Tetragonal Tl2AsBi from first principles

This crystal was modelled from Al2AsBi (I-42d) by replacing Al by Tl.

Method
We optimised the atoms and lattice with plane-wave r2SCAN in our DFT code, keeping the symmetry. For comparison we relaxed it with PBEsol (our DFT code) and the machine-learned potential PET-MAD-S 1.6.

Computing times, on virtual CPUs of a shared Intel Xeon server
Method | k-points | One run
r2SCAN (our DFT code) | 8×8×8 | 3.1 min on 2 CPUs
PBEsol (our DFT code) | 8×8×8 | 3.7 min on 1 CPU
TASK (VASP) | 8×8×8 | not given
r2SCAN+SOC (our DFT code) | 8×8×8 | 3.7 min on 4 CPUs
HSE06 (our DFT code) | 8×8×8 | 5.4 min on 16 CPUs
PET-MAD-S 1.6 | n/a | under 1 s on 1 CPU
One run is the wall time to compute the 8-atom cell from scratch, at fixed geometry with those k-points, plus any analysis of its bands, orbitals and charges, which differs between methods.

The density of states is a broadened average over interpolated bands, and can be 20% or more from the value at the Fermi level itself.

Structure
data_Tl2AsBi
_symmetry_space_group_name_H-M 'I-42d'
_symmetry_Int_Tables_number 122
_cell_length_a 6.606
_cell_length_b 6.606
_cell_length_c 13.059
_cell_angle_alpha 90
_cell_angle_beta 90
_cell_angle_gamma 90
loop_
_atom_site_label
_atom_site_fract_x
_atom_site_fract_y
_atom_site_fract_z
Tl1 0.25 0.2191 0.375
As1 0 0 0.5
Bi1 0 0 0

Stability
At 0 K, r2SCAN finds no imaginary vibration at the zone centre, though PET-MAD-S 1.6 finds a vibration that is very soft or unstable. In r2SCAN it is unstable against its elements.

Properties
Method | Formation energy (eV/atom) | Volume per atom (Å³) | Density of states at E_F (states/eV per atom) | Highest phonon at Γ (cm⁻¹)
r2SCAN | 0.123 | 35.62 | 0.13 | 175
PBEsol | 0.203 | 34.94 | 0.17 | 176
PET-MAD-S 1.6 | 0.118 | 35.41 | n/a | 172

It has no band gap in r2SCAN, and the states at the Fermi level are mainly Bi p and As p. It has none in HSE06 either.